Relaxed structures: CsCoC4O4

In CsCoC4O4, one O atom in 16 was replaced by N or Cl. All runs used one cell of 40 atoms, in which the atoms and the lattice relaxed.

CsCoC4O4 (I-4), relaxed in r2SCAN:
{"group": "I-4", "cell": {"a": 8.341, "c": 5.332}, "sites": [["C", "8g", 0.0632, 0.3454, 0.445], ["Co", "2c", 0, 0.5, 0.25], ["Cs", "2a", 0, 0, 0], ["O", "8g", 0.1052, 0.243, 0.5771]]}

CsCoC4O4 (I-4), relaxed in PBEsol:
{"group": "I-4", "cell": {"a": 8.403, "c": 5.398}, "sites": [["C", "8g", 0.0541, 0.3448, 0.4455], ["Co", "2c", 0, 0.5, 0.25], ["Cs", "2a", 0, 0, 0], ["O", "8g", 0.0897, 0.2425, 0.5807]]}

N substituting for O in CsCoC4O4 (I-4), 1 in 16, spin-polarized, relaxed in r2SCAN:
40
Lattice="0.1417 -8.5012 5.354 -8.3114 0.1048 5.2838 -8.3621 0.138 -5.3685" pbc="T T T"
O -10.342 -0.687 -3.158
C -7.811 -2.821 -2.959
C -11.206 -0.379 -2.448
O -7.483 -1.937 -2.284
Co -4.191 -0.146 -1.468
Co -12.508 0.124 -1.407
O -10.538 -3.295 -0.577
O -6.153 -4.9 -0.408
C -12.966 -1.162 -0.32
C -4.69 -1.321 -0.249
Cs -7.955 -8.224 0.092
C -9.662 -3.544 0.145
C -7.042 -4.525 0.242
O -13.243 -1.991 0.443
O -4.957 -2.073 0.585
Co -8.374 -3.995 1.224
O -10.231 -0.552 2.052
C -8.918 -5.277 2.258
C -7.898 -2.703 2.294
N -6.26 -7.142 2.406
Cs -4.294 -4.374 2.612
Cs -12.35 -4.301 2.569
C -11.137 -0.359 2.737
C -5.409 -7.701 2.981
O -9.318 -6.115 2.957
O -7.583 -1.878 3.045
O -10.37 -3.355 4.902
C -3.398 -7.438 4.985
C -11.858 -7.073 4.976
Cs -8.111 -8.121 5.086
O -5.916 -5.098 5.214
C -9.515 -3.692 5.611
O -3.015 -6.626 5.707
O -11.511 -6.206 5.665
C -6.866 -4.732 5.781
Co -8.238 -4.192 6.69
O -6.126 -7.618 7.553
C -8.79 -5.448 7.761
C -5.29 -7.997 8.267
O -9.139 -6.277 8.496

N substituting for O in CsCoC4O4 (I-4), 1 in 16, spin-polarized, relaxed in PBEsol:
40
Lattice="0.2475 -8.731 5.3813 -8.2053 0.2508 5.3709 -8.2574 0.2086 -5.4578" pbc="T T T"
O -10.122 -0.289 -3.188
C -7.789 -2.883 -3.061
C -11.032 -0.038 -2.5
O -7.53 -1.948 -2.414
Co -4.106 -0.054 -1.336
O -10.372 -3.433 -0.578
C -12.785 -1.017 -0.486
O -5.935 -4.697 -0.445
C -4.189 -1.346 -0.153
C -6.825 -4.379 0.244
C -9.485 -3.615 0.159
O -13.02 -1.916 0.217
O -4.28 -2.17 0.657
Co -8.174 -3.95 1.25
O -10.375 -0.551 1.994
C -8.604 -5.259 2.308
C -7.848 -2.612 2.324
N -5.991 -7.388 2.399
Cs -12.144 -4.207 2.5
Cs -4.193 -4.592 2.644
C -11.182 -0.306 2.79
C -5.142 -7.918 3.02
O -8.923 -6.111 3.037
O -7.656 -1.751 3.084
Co -12.144 -8.379 3.889
O -10.171 -3.524 4.863
Cs -7.942 -8.306 5.049
C -11.748 -7.089 4.985
C -3.451 -7.514 5.153
O -5.832 -5.096 5.237
Cs -15.852 -8.051 5.396
O -11.468 -6.238 5.73
C -9.366 -3.814 5.656
O -3.114 -6.66 5.866
C -6.756 -4.743 5.864
Co -8.121 -4.236 6.798
O -6.001 -7.827 7.505
C -8.588 -5.512 7.885
C -5.165 -8.142 8.259
O -8.866 -6.371 8.626

Cl substituting for O in CsCoC4O4 (I-4), 1 in 16, spin-polarized, relaxed in r2SCAN:
40
Lattice="0.156 -8.1587 5.4421 -8.424 0.0163 5.2058 -8.7365 -0.0217 -5.7365" pbc="T T T"
O -10.959 -1.015 -3.624
C -8.302 -2.755 -3.388
C -11.763 -0.616 -2.887
O -8.063 -1.857 -2.696
Co -12.981 -0.01 -1.805
Co -4.355 -0.123 -1.253
O -6.47 -4.792 -0.819
O -10.822 -3.207 -0.721
C -13.441 -1.218 -0.638
C -4.699 -1.478 -0.18
C -7.322 -4.494 -0.091
C -9.941 -3.541 -0.041
Cs -0.125 -0.037 -0.047
O -13.715 -1.994 0.18
O -4.87 -2.386 0.519
Co -8.627 -4.047 0.975
O -10.906 -0.699 1.823
Cl -6.108 -6.99 1.908
C -9.097 -5.375 1.994
C -8.138 -2.765 2.043
Cs -12.607 -4.051 2.355
O -9.411 -6.253 2.687
Cs -3.867 -4.297 2.723
C -11.634 -0.459 2.694
O -7.837 -1.908 2.765
C -5.63 -7.78 3.353
C -12.178 -6.87 4.59
O -10.366 -3.283 4.576
O -5.959 -4.813 5.071
Cs -8.393 -8.05 5.215
C -3.505 -7.059 5.209
O -11.73 -6.021 5.247
C -9.573 -3.614 5.354
C -6.923 -4.523 5.647
O -3.08 -6.195 5.857
Co -8.359 -4.069 6.521
C -8.897 -5.343 7.568
O -6.314 -7.315 7.701
O -9.272 -6.176 8.289
C -5.429 -7.646 8.377

Cl substituting for O in CsCoC4O4 (I-4), 1 in 16, spin-polarized, relaxed in PBEsol:
40
Lattice="0.3302 -7.9497 5.4397 -8.7031 0.0177 4.9445 -9.4126 -0.0743 -6.074" pbc="T T T"
O -11.684 -0.877 -4.181
C -8.997 -2.71 -3.737
C -12.501 -0.589 -3.4
O -8.746 -1.824 -3.021
Co -13.727 -0.123 -2.26
Co -4.756 -0.071 -1.423
O -11.312 -3.423 -1.163
O -6.847 -4.532 -1.103
C -14.028 -1.367 -1.08
Cs -17.999 -0.094 -1.123
C -7.752 -4.354 -0.392
C -10.443 -3.684 -0.43
C -5.009 -1.432 -0.332
O -14.185 -2.167 -0.244
O -5.074 -2.33 0.409
Co -9.124 -4.059 0.642
O -11.472 -0.521 1.458
Cl -6.284 -6.758 1.682
C -9.442 -5.405 1.7
C -8.756 -2.749 1.717
Cs -12.954 -3.894 2.088
C -12.247 -0.333 2.308
O -9.627 -6.283 2.448
O -8.501 -1.873 2.445
Cs -3.857 -4.179 2.601
C -5.834 -7.566 3.112
C -12.788 -6.747 4.117
O -10.813 -3.235 4.388
O -6.372 -4.496 4.518
O -12.349 -5.869 4.754
Cs -8.379 -7.921 5.018
C -3.825 -6.789 5.083
C -9.962 -3.531 5.129
C -7.283 -4.282 5.211
O -3.465 -5.922 5.774
Co -8.665 -3.94 6.218
C -9.043 -5.259 7.281
O -6.313 -7.315 7.649
O -9.295 -6.119 8.033
C -5.387 -7.587 8.305
